Relaxed structures: Ba2Ag2CoO2Se2

In Ba2Ag2CoO2Se2, a fraction x of the Co atoms was replaced by Zn. Every composition used one cell of 18 atoms with 2 of these sites, and the atoms and the lattice relaxed.

Ba4Ag4ZnCoO4Se4 (Cmmm), spin-polarized, unstable to distortion according to a learned potential, relaxed in PBEsol:
{"group": "Cmmm", "cell": {"a": 5.898, "b": 19.756, "c": 5.898}, "sites": [["Ag", "8m", 0.25, 0.25, 0.2514], ["Ba", "4i", 0, 0.4123, 0], ["Ba", "4j", 0, 0.0877, 0.5], ["Co", "2c", 0, 0.5, 0.5], ["O", "8o", 0.2483, 0.5, 0.2517], ["Se", "4i", 0, 0.1623, 0], ["Se", "4j", 0, 0.3392, 0.5], ["Zn", "2a", 0, 0, 0]]}

Ba2Ag2ZnO2Se2 (I4/mmm), relaxed in r2SCAN:
{"group": "I4/mmm", "cell": {"a": 4.226, "c": 20.272}, "sites": [["Ag", "4d", 0, 0.5, 0.25], ["Ba", "4e", 0, 0, 0.4134], ["O", "4c", 0, 0.5, 0], ["Se", "4e", 0, 0, 0.1621], ["Zn", "2a", 0, 0, 0]]}

Ba2Ag2ZnO2Se2 (I4/mmm), relaxed in PBEsol:
{"group": "I4/mmm", "cell": {"a": 4.197, "c": 19.692}, "sites": [["Ag", "4d", 0, 0.5, 0.25], ["Ba", "4e", 0, 0, 0.4122], ["O", "4c", 0, 0.5, 0], ["Se", "4e", 0, 0, 0.1621], ["Zn", "2a", 0, 0, 0]]}
